Relaxed structures: V3Si

In V3Si, a fraction x of the V atoms was replaced by Ta. Every composition used one cell of 8 atoms with 6 of these sites, and the atoms and the lattice relaxed.

V3Si (Pm-3n), relaxed in LDA (VASP):
{"group": "Pm-3n", "cell": {"a": 4.613}, "sites": [["Si", "2a", 0, 0, 0], ["V", "6c", 0, 0.5, 0.25]]}

V3Si (Pm-3n), relaxed in MS1 (VASP):
{"group": "Pm-3n", "cell": {"a": 4.685}, "sites": [["Si", "2a", 0, 0, 0], ["V", "6c", 0, 0.5, 0.25]]}

V3Si (Pm-3n), relaxed in HSE12s (our DFT code):
{"group": "Pm-3n", "cell": {"a": 4.655}, "sites": [["Si", "2a", 0, 0, 0], ["V", "6c", 0, 0.5, 0.25]]}

V3Si (Pm-3n), relaxed in rev-vdW-DF2 (CP2K):
{"group": "Pm-3n", "cell": {"a": 4.687}, "sites": [["Si", "2a", 0, 0, 0], ["V", "6c", 0, 0.5, 0.25]]}

TaV5Si2 (P-4m2), relaxed in PBEsol (our DFT code):
{"group": "P-4m2", "cell": {"a": 4.73, "c": 4.737}, "sites": [["Si", "2g", 0, 0.5, 0.2583], ["Ta", "1a", 0, 0, 0], ["V", "1d", 0, 0, 0.5], ["V", "4k", 0.2565, 0.5, 0.7508]]}

TaV5Si2 (P-4m2), relaxed in MS1 (VASP):
{"group": "P-4m2", "cell": {"a": 4.775, "c": 4.742}, "sites": [["Si", "2g", 0, 0.5, 0.2562], ["Ta", "1a", 0, 0, 0], ["V", "1d", 0, 0, 0.5], ["V", "4k", 0.2569, 0.5, 0.7501]]}

Ta3V3Si2 (R32), relaxed in PBEsol (our DFT code):
{"group": "R32", "cell": {"a": 6.892, "c": 8.46}, "sites": [["Si", "6c", 0, 0, 0.2541], ["Ta", "9d", 0, 0.7497, 0], ["V", "9e", 0, 0.2497, 0.5]]}

Ta3V3Si2 (R32), relaxed in LDA (VASP):
{"group": "R32", "cell": {"a": 6.846, "c": 8.408}, "sites": [["Si", "6c", 0, 0, 0.2547], ["Ta", "9d", 0, 0.7501, 0], ["V", "9e", 0, 0.2487, 0.5]]}

Ta3V3Si2 (R32), relaxed in MS1 (VASP):
{"group": "R32", "cell": {"a": 6.921, "c": 8.505}, "sites": [["Si", "6c", 0, 0, 0.2528], ["Ta", "9d", 0, 0.7488, 0], ["V", "9e", 0, 0.2498, 0.5]]}

Ta3V3Si2 (R32), relaxed in r2SCAN+SOC (our DFT code):
{"group": "R32", "cell": {"a": 6.93, "c": 8.497}, "sites": [["Si", "6c", 0, 0, 0.2531], ["Ta", "9d", 0, 0.749, 0], ["V", "9e", 0, 0.2507, 0.5]]}

Ta3V3Si2 (R32), relaxed in HSE06 (our DFT code):
{"group": "R32", "cell": {"a": 6.942, "c": 8.497}, "sites": [["Si", "6c", 0, 0, 0.2524], ["Ta", "9d", 0, 0.7468, 0], ["V", "9e", 0, 0.253, 0.5]]}

Ta3V3Si2 (R32), relaxed in HSE12s (our DFT code):
{"group": "R32", "cell": {"a": 6.932, "c": 8.551}, "sites": [["Si", "6c", 0, 0, 0.2498], ["Ta", "9d", 0, 0.7467, 0], ["V", "9e", 0, 0.2498, 0.5]]}

Ta3V3Si2 (R32), relaxed in rev-vdW-DF2 (CP2K):
{"group": "R32", "cell": {"a": 6.946, "c": 8.504}, "sites": [["Si", "6c", 0, 0, 0.254], ["Ta", "9d", 0, 0.7486, 0], ["V", "9e", 0, 0.2523, 0.5]]}

Ta5VSi2 (P-4m2), relaxed in PBEsol (our DFT code):
{"group": "P-4m2", "cell": {"a": 5.045, "c": 4.951}, "sites": [["Si", "2g", 0, 0.5, 0.2486], ["Ta", "1d", 0, 0, 0.5], ["Ta", "4k", 0.2501, 0.5, 0.7503], ["V", "1a", 0, 0, 0]]}

Ta5VSi2 (P-4m2), relaxed in MS1 (VASP):
{"group": "P-4m2", "cell": {"a": 5.046, "c": 4.968}, "sites": [["Si", "2g", 0, 0.5, 0.2497], ["Ta", "1d", 0, 0, 0.5], ["Ta", "4k", 0.2505, 0.5, 0.7508], ["V", "1a", 0, 0, 0]]}

Ta3Si (Pm-3n), relaxed in r2SCAN (our DFT code):
{"group": "Pm-3n", "cell": {"a": 5.098}, "sites": [["Si", "2a", 0, 0, 0], ["Ta", "6c", 0, 0.5, 0.25]]}

Ta3Si (Pm-3n), relaxed in MS1 (VASP):
{"group": "Pm-3n", "cell": {"a": 5.073}, "sites": [["Si", "2a", 0, 0, 0], ["Ta", "6c", 0, 0.5, 0.25]]}

Ta3Si (Pm-3n), relaxed in HSE06 (our DFT code):
{"group": "Pm-3n", "cell": {"a": 5.104}, "sites": [["Si", "2a", 0, 0, 0], ["Ta", "6c", 0, 0.5, 0.25]]}
